Relaxed structures: RhCo

Biaxial strain was applied to RhCo in the (0001) plane. Positive strain is tensile. Indices refer to the conventional cell of the ordered crystal (R-3m). On the cubic axes of the simpler crystal in which Co and Rh aren't told apart, (0001) is of the type {111}. The atoms and the rest of the lattice relaxed, so that the only stress is the imposed one.

RhCo (R-3m), -3% biaxial strain in the (0001) plane, spin-polarized, relaxed in PBE (VASP):
{"group": "R-3m", "cell": {"a": 2.562, "c": 12.918}, "sites": [["Co", "3b", 0, 0, 0.5], ["Rh", "3a", 0, 0, 0]]}

RhCo (R-3m), -1.5% biaxial strain in the (0001) plane, spin-polarized, relaxed in PBE (VASP):
{"group": "R-3m", "cell": {"a": 2.601, "c": 12.818}, "sites": [["Co", "3b", 0, 0, 0.5], ["Rh", "3a", 0, 0, 0]]}

RhCo (R-3m), +1.5% biaxial strain in the (0001) plane, spin-polarized, relaxed in PBE (VASP):
{"group": "R-3m", "cell": {"a": 2.68, "c": 12.614}, "sites": [["Co", "3b", 0, 0, 0.5], ["Rh", "3a", 0, 0, 0]]}

RhCo (R-3m), +3% biaxial strain in the (0001) plane, spin-polarized, relaxed in PBE (VASP):
{"group": "R-3m", "cell": {"a": 2.72, "c": 12.511}, "sites": [["Co", "3b", 0, 0, 0.5], ["Rh", "3a", 0, 0, 0]]}

RhCo (R-3m), +3% biaxial strain in the (0001) plane, other dimensions held, spin-polarized, relaxed in PBE (VASP):
{"group": "R-3m", "cell": {"a": 2.72, "c": 12.718}, "sites": [["Co", "3b", 0, 0, 0.5], ["Rh", "3a", 0, 0, 0]]}
